Computed properties of LaYCu2O4 (P2/m)

LaYCu2O4 was derived from LaCuO2 (R-3m) by replacing 50% of the La by Y in an ordered pattern.

We optimised the atoms and lattice with plane-wave r2SCAN in VASP, keeping the symmetry. We then ran the hybrid HSE06 (VASP) on the result. For comparison we relaxed it with PBEsol (Quantum ESPRESSO).

Computing times, on virtual CPUs of a shared Intel Xeon server
Method | k-points | One run
r2SCAN (VASP) | 7×5×4 | not given
r2SCAN (GPAW) | 7×5×4 | 28 min on 8 CPUs
PBEsol (Quantum ESPRESSO) | 7×5×4 | not given
rSCAN (VASP) | 7×5×4 | not given
HSE06 (VASP) | 4×3×3 | not given
One run is the wall time to compute the 8-atom cell from scratch, at fixed geometry with those k-points, plus any analysis of its bands, orbitals and charges, which differs between methods.

Band gap (eV): r2SCAN gives 2.62, HSE06 gives 3.67, PBEsol gives 2.21
Formation energy (eV/atom): r2SCAN gives −2.579, PBEsol gives −2.361
Volume per atom (Å³): r2SCAN gives 16.68, PBEsol gives 16.37
Bulk modulus (GPa): PBEsol gives 119
Harmonic-mean electron mass (m_e): r2SCAN gives 0.670, PBEsol gives 0.631
Shear modulus (GPa): PBEsol gives 31

In r2SCAN the valence edge is mainly Cu d and O p; the conduction edge is mainly La d, Cu p and O p.

At 0 K, PBEsol finds it unstable, with imaginary vibration in a supercell of 16 atoms (down to 29i cm⁻¹).

The crystal is monoclinic (P2/m). Its primitive cell in JSON:
{"lattice_angstrom": [[1.8403, 3.1875, 0.0], [-1.8569, 1.0721, 5.6691], [5.5432, -3.2004, -0.0128]], "species": ["O", "O", "O", "O", "Cu", "Cu", "Y", "La"], "fractional": [[0.0, 0.3191, 0.0908], [0.5, 0.3187, 0.6225], [0.0, 0.6809, 0.9092], [0.5, 0.6813, 0.3775], [0.0, 0.0, 0.0], [0.5, 0.0, 0.5], [0.5, 0.5, 0.0], [0.0, 0.5, 0.5]]}

La has 6 O at 2.41 to 2.45 Å; Y has 6 O at 2.27 to 2.32 Å.